Tetragonal GdCo9As2 from first principles

The starting structure is that of TbCo9Si2 (I41/amd), with Tb replaced by Gd, and Si replaced by As.

VASP relaxed the atoms and the lattice in PBE+U, with PBE PAW potentials (Co, As, Gd), a 520 eV cutoff, Gaussian smearing of 0.1 eV, U = 6 eV on Gd f and 5×5×5 k-points along the computed cell's own vectors. The spins are collinear and spin–orbit coupling is left out, so no moment has an orbital part. An atom's moment is the part within a sphere round it, so the atoms' moments needn't add up to the cell's. In a test, such moments on V to Ni lay typically 0.2 to 0.4 μB from measured ordered moments. In a test, a search of spin orders like the one below ended with antiparallel spins for three in four known antiferromagnets, and with parallel ones for seven in eight ferromagnets.

Computing times, on virtual CPUs of a shared Intel Xeon server
Method | k-points | Work | Runs | Total CPU time
PBE+U (VASP) | 5×5×5 | 1 cell of 24 atoms, relaxed | 3 | 5.9 h
A total includes any relaxation, mostly from another method's geometry, and further runs for band edges, spin states, other properties or references, whose cells and meshes can differ.

The PBE+U formation energy is against the pure elements, each relaxed by the same method, and has no fitted corrections. In a test on known compounds, such values lay typically 0.05 eV per atom from measured enthalpies, and over 0.18 in one case of ten. It doesn't show whether the crystal is stable against other compounds.

The crystal is tetragonal (I41/amd). Its 24-atom cell in JSON:
{"lattice_angstrom": [[-4.8948, 4.8948, 3.186], [4.8948, -4.8948, 3.186], [4.8948, 4.8948, -3.186]], "species": ["Co", "Co", "Co", "Co", "Co", "Co", "Co", "Co", "Co", "Co", "Co", "Co", "Co", "Co", "Co", "Co", "Co", "Co", "As", "As", "As", "As", "Gd", "Gd"], "fractional": [[0.75, 0.25, 0.5], [0.0, 0.0, 0.0], [0.0152, 0.6829, 0.0855], [0.5973, 0.6829, 0.6676], [0.4329, 0.2652, 0.5855], [0.6797, 0.2652, 0.8324], [0.0152, 0.9297, 0.3324], [0.5973, 0.9297, 0.9145], [0.4329, 0.8473, 0.1676], [0.6797, 0.8473, 0.4145], [0.7348, 0.5671, 0.4145], [0.1527, 0.5671, 0.8324], [0.3171, 0.9848, 0.9145], [0.0703, 0.9848, 0.6676], [0.7348, 0.3203, 0.1676], [0.1527, 0.3203, 0.5855], [0.3171, 0.4027, 0.3324], [0.0703, 0.4027, 0.0855], [0.875, 0.625, 0.75], [0.375, 0.125, 0.25], [0.875, 0.125, 0.75], [0.875, 0.125, 0.25], [0.5, 0.5, 0.0], [0.25, 0.75, 0.5]]}

Spin moments in μB, in the same order of atoms:
PBE+U: 0.61 0.61 1.18 1.18 1.18 1.18 1.18 1.18 1.18 1.18 1.18 1.18 1.18 1.18 1.18 1.18 1.18 1.18 −0.04 −0.04 −0.04 −0.04 −6.99 −6.99

Property | Method and value
Net spin moment of the 24-atom cell | PBE+U gives 4.66 μB
Formation energy | PBE+U gives −0.150 eV/atom
Volume | PBE+U gives 12.72 Å³ per atom

In PBE+U the state given has antiparallel spins that don't cancel, and no gap or one of under 0.1 eV. Its spins started with sizes of 2.5 μB on Co and 7 μB on Gd. The crystal was first relaxed from a start with the spin of Gd opposed to those of the 3d metals, and one other pattern of signs was then tried at that geometry. The first state is the one given. The other had parallel spins, with a net moment of 32.55 μB for this cell, and lay 13 meV per atom of Co or Gd above it. An order that wasn't tried may lie lower. The relaxation kept the symmetry of the atoms and their starting spins. Any distortions of under 0.02 Å were then averaged out.